Relaxed structures: CdSn3O4

A uniaxial stress strained a sheet of CdSn3O4 in its plane, at right angles to a shortest lattice vector. Positive strain is tensile. The atoms and the rest of the lattice relaxed, so that the only stress is the imposed one.

A sheet of CdSn3O4, relaxed in LDA (SIESTA):
8
Lattice="0 5.5214 0 -5.5214 0 0 0 0 15.3844" pbc="T T F"
Sn -2.761 0 6.556
Sn 0 2.761 6.556
O -4.095 1.427 7.68
O -1.427 1.427 7.68
O -4.095 4.095 7.68
O -1.427 4.095 7.68
Cd 0 0 8.466
Sn -2.761 2.761 8.837

A sheet of CdSn3O4, -2% uniaxial strain in its plane, at right angles to a shortest lattice vector, relaxed in PBEsol (VASP):
8
Lattice="0 5.5403 0 -5.4285 0 0 0 0 15.3844" pbc="T T F"
Sn -2.714 0 6.548
Sn 0 2.77 6.546
O -4.025 1.438 7.674
O -1.404 1.438 7.674
O -4.025 4.102 7.674
O -1.404 4.102 7.674
Cd 0 0 8.526
Sn -2.714 2.77 8.821

A sheet of CdSn3O4, -2% uniaxial strain in its plane, at right angles to a shortest lattice vector, relaxed in LDA (SIESTA):
8
Lattice="0 5.5243 0 -5.411 0 0 0 0 15.3844" pbc="T T F"
Sn -2.706 0 6.541
Sn 0 2.762 6.539
O -4.016 1.429 7.678
O -1.395 1.429 7.678
O -4.016 4.095 7.678
O -1.395 4.095 7.678
Cd 0 0 8.5
Sn -2.706 2.762 8.845

A sheet of CdSn3O4, -1% uniaxial strain in its plane, at right angles to a shortest lattice vector, relaxed in PBEsol (VASP):
8
Lattice="0 5.5397 0 -5.4839 0 0 0 0 15.3844" pbc="T T F"
Sn -2.742 0 6.556
Sn 0 2.77 6.555
O -4.064 1.437 7.675
O -1.42 1.437 7.675
O -4.064 4.103 7.675
O -1.42 4.103 7.675
Cd 0 0 8.507
Sn -2.742 2.77 8.818

A sheet of CdSn3O4, -1% uniaxial strain in its plane, at right angles to a shortest lattice vector, relaxed in LDA (SIESTA):
8
Lattice="0 5.5229 0 -5.4662 0 0 0 0 15.3844" pbc="T T F"
Sn -2.733 0 6.548
Sn 0 2.761 6.548
O -4.055 1.428 7.679
O -1.411 1.428 7.679
O -4.055 4.095 7.679
O -1.411 4.095 7.679
Cd 0 0 8.483
Sn -2.733 2.761 8.841

A sheet of CdSn3O4, +1% uniaxial strain in its plane, at right angles to a shortest lattice vector, relaxed in PBEsol (VASP):
8
Lattice="0 5.539 0 -5.5947 0 0 0 0 15.3844" pbc="T T F"
Sn -2.797 0 6.571
Sn 0 2.77 6.572
O -4.142 1.435 7.678
O -1.452 1.435 7.678
O -4.142 4.104 7.678
O -1.452 4.104 7.678
Cd 0 0 8.471
Sn -2.797 2.77 8.811

A sheet of CdSn3O4, +1% uniaxial strain in its plane, at right angles to a shortest lattice vector, relaxed in LDA (SIESTA):
8
Lattice="0 5.5203 0 -5.5767 0 0 0 0 15.3844" pbc="T T F"
Sn -2.788 0 6.564
Sn 0 2.76 6.565
O -4.135 1.425 7.681
O -1.442 1.425 7.681
O -4.135 4.095 7.681
O -1.442 4.095 7.681
Cd 0 0 8.449
Sn -2.788 2.76 8.833

A sheet of CdSn3O4, +2% uniaxial strain in its plane, at right angles to a shortest lattice vector, relaxed in PBEsol (VASP):
8
Lattice="0 5.5397 0 -5.6501 0 0 0 0 15.3844" pbc="T T F"
Sn -2.825 0 6.579
Sn 0 2.77 6.581
O -4.182 1.434 7.679
O -1.468 1.434 7.679
O -4.182 4.105 7.679
O -1.468 4.105 7.679
Cd 0 0 8.452
Sn -2.825 2.77 8.807

A sheet of CdSn3O4, +2% uniaxial strain in its plane, at right angles to a shortest lattice vector, relaxed in LDA (SIESTA):
8
Lattice="0 5.5191 0 -5.6319 0 0 0 0 15.3844" pbc="T T F"
Sn -2.816 0 6.572
Sn 0 2.76 6.573
O -4.174 1.424 7.682
O -1.457 1.424 7.682
O -4.174 4.095 7.682
O -1.457 4.095 7.682
Cd 0 0 8.432
Sn -2.816 2.76 8.828

A sheet of CdSn3O4, +2% uniaxial strain in its plane, at right angles to a shortest lattice vector, other dimensions held, relaxed in PBEsol (VASP):
8
Lattice="0 5.5393 0 -5.6501 0 0 0 0 15.3844" pbc="T T F"
Sn -2.825 0 6.579
Sn 0 2.77 6.581
O -4.182 1.434 7.679
O -1.468 1.434 7.679
O -4.182 4.105 7.679
O -1.468 4.105 7.679
Cd 0 0 8.452
Sn -2.825 2.77 8.807

A sheet of CdSn3O4, +2% uniaxial strain in its plane, at right angles to a shortest lattice vector, other dimensions held, relaxed in LDA (SIESTA):
8
Lattice="0 5.5215 0 -5.6319 0 0 0 0 15.3844" pbc="T T F"
Sn -2.816 0 6.572
Sn 0 2.761 6.574
O -4.175 1.425 7.682
O -1.457 1.425 7.682
O -4.175 4.097 7.682
O -1.457 4.097 7.682
Cd 0 0 8.431
Sn -2.816 2.761 8.828
